Computed properties of Ca2HfNbN4 (P2/m)

Ca2HfNbN4 was modelled from Ca2HfTaN4 (P2/m) by replacing Ta by Nb.

Method
The geometry is from r2SCAN (our DFT code, 500 eV cutoff) under symmetry constraints. Values from the hybrid HSE06 (our DFT code), PBEsol (our DFT code) and the machine-learned potential MACE-MPA-0 follow a separate relaxation.

Computing times, on virtual CPUs of a shared AMD EPYC server
Method | k-points | One run
r2SCAN (our DFT code) | 7×12×7 | 1.9 min on 1 CPU
r2SCAN (VASP) | 7×12×7 | not given
PBEsol (our DFT code) | 7×12×7 | 70 s on 1 CPU
r2SCAN+rVV10 (our DFT code) | 7×12×7 | 78 s on 1 CPU
HSE06 (our DFT code) | 6×10×6 | 1.7 min on 4 CPUs
MACE-MPA-0 | n/a | under 1 s on 1 CPU
PBEsol+DMFT (w2dynamics) | 10×6×6 | not given
One run is the wall time to compute the 8-atom cell from scratch, at fixed geometry with those k-points, plus any analysis of its bands, orbitals and charges, which differs between methods. DMFT's k-points and times are for primitive cells, which can have fewer atoms, and one run covers its bands and all the iterations of its loop.

HSE06 tends to make a metal's bands too wide and its moments too large, so a GGA is often nearer to measurement. The density of states is a broadened average over interpolated bands, and can be 20% or more from the value at the Fermi level itself.

Structure
The crystal is monoclinic (P2/m). Its primitive cell in extended XYZ format, in Å:
8
Lattice="5.5881 0 0.001 0 3.2225 0 -1.853 0 5.5546" pbc="T T T"
N 0.041 0 3.957
N 3.694 0 1.599
N 0.955 1.611 1.591
N 2.78 1.611 3.965
Ca 0 0 0
Ca 2.794 1.611 0
Hf -0.926 1.611 2.777
Nb 1.868 0 2.778

Properties
Property | r2SCAN | HSE06 | PBEsol | MACE-MPA-0
Formation energy (eV/atom) | −1.593 | −1.410 | −1.519 | −1.429
Volume per atom (Å³) | 12.50 | 12.42 | 12.25 | 12.76
Bulk modulus (GPa) | n/a | n/a | 193 | 168
Density of states at E_F (states/eV per atom) | 0.22 | 0.18 | 0.21 | n/a
Shear modulus (GPa) | n/a | n/a | 147 | 117
Debye temperature from elasticity (K) | n/a | n/a | 657 | 591
Highest phonon at Γ (cm⁻¹) | n/a | n/a | 622 | 576

It has no band gap in r2SCAN, and the states at the Fermi level are mainly Nb d and N p. It has none in HSE06 either. Dynamical mean-field theory (PBEsol+DMFT in w2dynamics; U = 3.1 eV and J = 0.48 eV on Nb d; a static U of 6 eV on N p) describes the paramagnet at 600 K. Such results depend on U and J, and some true Mott insulators stay metals. The paramagnet is a Fermi liquid. It has a mass enhancement of 1.1 and no large unscreened d moment.

Stability
At 0 K, MACE-MPA-0 finds it unstable, with imaginary vibration at the zone centre (down to 68i cm⁻¹).